Hexagonal LiCaAs from first principles

LiCaAs was built from LiSrAs (P63/mmc) by replacing Sr by Ca.

Method
Structure relaxed by r2SCAN in the program VASP. Also run on that structure: G0W0@HSE06 (VASP). Relaxed separately: PBEsol (Quantum ESPRESSO).

Computing times, on virtual CPUs of a shared Intel Xeon server
Method | k-points | One run
r2SCAN (VASP) | 6×6×3 | not given
r2SCAN (GPAW) | 6×6×3 | 56 s on 2 CPUs
PBEsol (Quantum ESPRESSO) | 6×6×3 | not given
revTPSS (VASP) | 6×6×3 | not given
HSE06 (VASP) | 8×8×4 | not given
HSE03 (VASP) | 4×4×2 | not given
G0W0@HSE06 (VASP) | 4×4×2 | not given
QSGW (VASP) | 3×3×1 | not given
One run is the wall time to compute the 6-atom cell from scratch, at fixed geometry with those k-points, plus any analysis of its bands, orbitals and charges, which differs between methods. HSE06 (VASP) takes its exact exchange from every second k-point along each axis.

A machine-learned potential finds that this structure, once disturbed, distorts and gains at least 31 meV per atom. The G0W0@HSE06 gap is rough, as its basis and k-mesh aren't fully converged.

Structure
The crystal is hexagonal (P63/mmc). Its primitive cell in fractional coordinates:
a, b, c = 4.359, 4.359, 7.538 Å; α, β, γ = 90°, 90°, 120°
Li 0.3333 0.6667 0.25
Li 0.6667 0.3333 0.75
As 0.3333 0.6667 0.75
As 0.6667 0.3333 0.25
Ca 0 0 0
Ca 0 0 0.5

Properties
Band gap (eV): r2SCAN gives 1.40, G0W0@HSE06 gives 2.22, PBEsol gives 0.78
Formation energy (eV/atom): r2SCAN gives −1.216, PBEsol gives −1.050
Volume per atom (Å³): r2SCAN gives 20.68, PBEsol gives 20.13
Harmonic-mean electron mass (m_e): r2SCAN gives 0.483, PBEsol gives 0.453
Harmonic-mean hole mass (m_e): r2SCAN gives 0.25, PBEsol gives 0.20

In r2SCAN the gap is indirect; the valence edge is mainly As p; the conduction edge is mainly Ca d. QSGW tends to overestimate gaps. The self-consistent QSGW in the program VASP gives a band gap of 2.29 eV.

Stability
At 0 K, PBEsol finds no imaginary vibration at the zone centre, though the machine-learned potential PET-OMat-S finds it unstable, with imaginary vibration in a supercell of 24 atoms (down to 58i cm⁻¹).